Relaxed structures: Nb4Zn3Al6Si3

Biaxial strain was applied to Nb4Zn3Al6Si3 in the (010) plane. Positive strain is tensile. Indices refer to the conventional cell of the ordered crystal (Pmm2). The atoms and the rest of the lattice relaxed, so that the only stress is the imposed one.

Nb4Zn3Al6Si3 (Pmm2), -1% biaxial strain in the (010) plane, relaxed in PBEsol (VASP):
{"group": "Pmm2", "cell": {"a": 3.666, "b": 7.514, "c": 8.599}, "sites": [["Al", "1a", 0, 0, 0.0063], ["Al", "1a", 0, 0, 0.4903], ["Al", "1b", 0, 0.5, 0.5004], ["Al", "1b", 0, 0.5, 0.998], ["Al", "2h", 0.5, 0.2496, 0.498], ["Nb", "1c", 0.5, 0, 0.7444], ["Nb", "1d", 0.5, 0.5, 0.7449], ["Nb", "2g", 0, 0.2622, 0.2517], ["Si", "1d", 0.5, 0.5, 0.2438], ["Si", "2g", 0, 0.2494, 0.7662], ["Zn", "1c", 0.5, 0, 0.2401], ["Zn", "2h", 0.5, 0.2501, 0]]}

Nb4Zn3Al6Si3 (Pmm2), +1% biaxial strain in the (010) plane, relaxed in PBEsol (VASP):
{"group": "Pmm2", "cell": {"a": 3.74, "b": 7.404, "c": 8.772}, "sites": [["Al", "1a", 0, 0, 0.0069], ["Al", "1a", 0, 0, 0.4915], ["Al", "1b", 0, 0.5, 0.5021], ["Al", "1b", 0, 0.5, 0.9979], ["Al", "2h", 0.5, 0.2497, 0.4964], ["Nb", "1c", 0.5, 0, 0.7443], ["Nb", "1d", 0.5, 0.5, 0.7449], ["Nb", "2g", 0, 0.2619, 0.2528], ["Si", "1d", 0.5, 0.5, 0.2431], ["Si", "2g", 0, 0.2493, 0.7649], ["Zn", "1c", 0.5, 0, 0.2389], ["Zn", "2h", 0.5, 0.2504, 0.0011]]}

Nb4Zn3Al6Si3 (Pmm2), +2% biaxial strain in the (010) plane, relaxed in PBEsol (VASP):
{"group": "Pmm2", "cell": {"a": 3.777, "b": 7.346, "c": 8.859}, "sites": [["Al", "1a", 0, 0, 0.0072], ["Al", "1a", 0, 0, 0.4924], ["Al", "1b", 0, 0.5, 0.5032], ["Al", "1b", 0, 0.5, 0.998], ["Al", "2h", 0.5, 0.2497, 0.4955], ["Nb", "1c", 0.5, 0, 0.7444], ["Nb", "1d", 0.5, 0.5, 0.7452], ["Nb", "2g", 0, 0.2617, 0.2536], ["Si", "1d", 0.5, 0.5, 0.2428], ["Si", "2g", 0, 0.2493, 0.7635], ["Zn", "1c", 0.5, 0, 0.2377], ["Zn", "2h", 0.5, 0.2505, 0.0019]]}

Nb4Zn3Al6Si3 (Pmm2), +2% biaxial strain in the (010) plane, other dimensions held, relaxed in PBEsol (VASP):
{"group": "Pmm2", "cell": {"a": 3.777, "b": 7.46, "c": 8.859}, "sites": [["Al", "1a", 0, 0, 0.0071], ["Al", "1a", 0, 0, 0.4914], ["Al", "1b", 0, 0.5, 0.5025], ["Al", "1b", 0, 0.5, 0.9978], ["Al", "2h", 0.5, 0.2498, 0.4962], ["Nb", "1c", 0.5, 0, 0.7443], ["Nb", "1d", 0.5, 0.5, 0.745], ["Nb", "2g", 0, 0.2624, 0.2532], ["Si", "1d", 0.5, 0.5, 0.2432], ["Si", "2g", 0, 0.2494, 0.7645], ["Zn", "1c", 0.5, 0, 0.2382], ["Zn", "2h", 0.5, 0.2505, 0.0015]]}
